Trigonal FeRhNi2 from first principles

This crystal was modelled from FePtNi2 (R-3m; itself made from Ni3Fe by substitution) by replacing Pt by Rh.

We optimised the atoms and lattice with plane-wave PBEsol in VASP, keeping the symmetry.

Computing times, on virtual CPUs of a shared server
Method | k-points | One run
PBEsol (VASP) | 16×16×16 | 3.1 min on 4 CPUs
One run is the wall time to compute the 4-atom cell from scratch, at fixed geometry with those k-points, plus any analysis of its bands, orbitals and charges, which differs between methods.

The plasma energy is the unscreened one, from the bands' slopes on the Fermi surface, which was sampled on a fine grid of its own, and not on the k-mesh. It is not the plasmon's energy, which is shifted by transitions between bands. Among metals that have been measured, Drude fits to optical data mostly come within 10% of such values for simple and noble metals. They are up to about 40% lower for transition metals and their compounds, and lower still for strongly correlated ones. The mean over directions is a root mean square. Bulk FeRhNi2 was computed with parallel spins. At its relaxed geometry under PBEsol, the lower of two antiparallel starts ends within 15 meV per magnetic atom, so the true order is left open.

Property | PBEsol
Formation energy (eV/atom) | 0.058
Spin moment per atom (μB) | 1.15
Volume per atom (Å³) | 11.61
Drude plasma energy (mean over directions), in eV | 6.08

It has no band gap in PBEsol, and the states at the Fermi level are mainly Ni d, Rh d and Fe d. In Quantum ESPRESSO, PBEsol converged to another spin state.

In PBEsol it is unstable against its elements.

Trigonal, R-3m (No. 166, hexagonal axes), with a = 2.556 Å, c = 24.616 Å
Fe 3a (0, 0, 0)
Ni 6c (0, 0, 0.2529)
Rh 3b (0, 0, 1/2)